Trigonal WMoC from first principles

The starting structure is that of Mo2C (P-3m1), with half of the Mo replaced by W in one ordered arrangement.

PBEsol: plane-wave DFT (GPAW), gave the structure
PET-MAD-S 1.6: machine-learned potential, relaxed for itself

Computing times, on virtual CPUs of a shared server
Method | k-points | One run
PBEsol (GPAW) | 14×14×8 | 1.8 min on 2 CPUs
PET-MAD-S 1.6 | n/a | under 1 s on 1 CPU
One run is the wall time to compute the 3-atom cell from scratch, at fixed geometry with those k-points, plus any analysis of its bands, orbitals and charges, which differs between methods.

The density of states is a broadened average over interpolated bands, and can be 20% or more from the value at the Fermi level itself. The formation energy's elemental references include diamond-cubic C. The Fermi velocity is from interpolated bands, which at times puts it 10 to 20% too low.

Property | Method and value
Formation energy (eV/atom) | PBEsol gives −0.089, PET-MAD-S 1.6 gives −0.054
Volume per atom (Å³) | PBEsol gives 12.29, PET-MAD-S 1.6 gives 12.48
Bulk modulus (GPa) | PET-MAD-S 1.6 gives 289
Density of states at E_F (states/eV per atom) | PBEsol gives 0.46
Mean Fermi velocity (10⁵ m/s) | PBEsol gives 6.6

It has no band gap in PBEsol, and the states at the Fermi level are mainly Mo d and W d.

At 0 K, PET-MAD-S 1.6 finds no imaginary vibration in a supercell of 24 atoms.

The crystal is trigonal (P3m1). Its primitive cell in extended XYZ format, in Å:
3
Lattice="3.0302 0 0 -1.5151 2.6242 0 0 0 4.6348" pbc="T T T"
C 0 0 2.318
Mo 1.515 0.875 3.49
W 0 1.749 1.144